Relaxed structures: YVO4

In YVO4, a fraction x of the Y atoms was replaced by La. Every composition used one cell of 12 atoms with 2 of these sites, and the atoms and the lattice relaxed.

YVO4 (I41/a), relaxed in optB86b-vdW (VASP):
{"group": "I4_1/a", "origin": 2, "cell": {"a": 5.035, "c": 11.196}, "sites": [["O", "16f", 0.1459, 0.4954, 0.294], ["V", "4b", 0, 0.25, 0.625], ["Y", "4a", 0, 0.25, 0.125]]}

YVO4 (I41/a), relaxed in SOGGA (VASP):
{"group": "I4_1/a", "origin": 2, "cell": {"a": 4.999, "c": 11.102}, "sites": [["O", "16f", 0.1463, 0.4954, 0.7936], ["V", "4a", 0, 0.25, 0.125], ["Y", "4b", 0, 0.25, 0.625]]}

YVO4 (I41/a), relaxed in r2SCAN0 (our DFT code):
{"group": "I4_1/a", "origin": 2, "cell": {"a": 4.998, "c": 11.153}, "sites": [["O", "16f", 0.143, 0.4976, 0.295], ["V", "4b", 0, 0.25, 0.625], ["Y", "4a", 0, 0.25, 0.125]]}

LaYV2O8 (I-4), relaxed in PBEsol (our DFT code):
{"group": "I-4", "cell": {"a": 5.087, "c": 11.495}, "sites": [["La", "2d", 0, 0.5, 0.75], ["O", "8g", 0.1283, 0.2484, 0.1676], ["O", "8g", 0.1465, 0.7486, 0.5763], ["V", "2b", 0, 0, 0.5], ["V", "2c", 0, 0.5, 0.25], ["Y", "2a", 0, 0, 0]]}

LaYV2O8 (I-4), relaxed in optB86b-vdW (VASP):
{"group": "I-4", "cell": {"a": 5.117, "c": 11.562}, "sites": [["La", "2d", 0, 0.5, 0.75], ["O", "8g", 0.1286, 0.2483, 0.1675], ["O", "8g", 0.1467, 0.7483, 0.5763], ["V", "2b", 0, 0, 0.5], ["V", "2c", 0, 0.5, 0.25], ["Y", "2a", 0, 0, 0]]}

LaYV2O8 (I-4), relaxed in SOGGA (VASP):
{"group": "I-4", "cell": {"a": 5.08, "c": 11.458}, "sites": [["La", "2d", 0, 0.5, 0.75], ["O", "8g", 0.1291, 0.2481, 0.1672], ["O", "8g", 0.1471, 0.7482, 0.5767], ["V", "2b", 0, 0, 0.5], ["V", "2c", 0, 0.5, 0.25], ["Y", "2a", 0, 0, 0]]}

LaYV2O8 (I-4), relaxed in r2SCAN0 (our DFT code):
{"group": "I-4", "cell": {"a": 5.086, "c": 11.535}, "sites": [["La", "2d", 0, 0.5, 0.75], ["O", "8g", 0.125, 0.2503, 0.1688], ["O", "8g", 0.1437, 0.751, 0.5752], ["V", "2b", 0, 0, 0.5], ["V", "2c", 0, 0.5, 0.25], ["Y", "2a", 0, 0, 0]]}

LaYV2O8 (I-4), relaxed in LDA (CP2K):
{"group": "I-4", "cell": {"a": 5.046, "c": 11.396}, "sites": [["La", "2d", 0, 0.5, 0.75], ["O", "8g", 0.1283, 0.2478, 0.1668], ["O", "8g", 0.1485, 0.7479, 0.5763], ["V", "2b", 0, 0, 0.5], ["V", "2c", 0, 0.5, 0.25], ["Y", "2a", 0, 0, 0]]}

LaVO4 (I41/a), relaxed in r2SCAN0 (our DFT code):
{"group": "I4_1/a", "origin": 2, "cell": {"a": 5.171, "c": 11.907}, "sites": [["La", "4a", 0, 0.25, 0.125], ["O", "16f", 0.1251, 0.0032, 0.7019], ["V", "4b", 0, 0.25, 0.625]]}
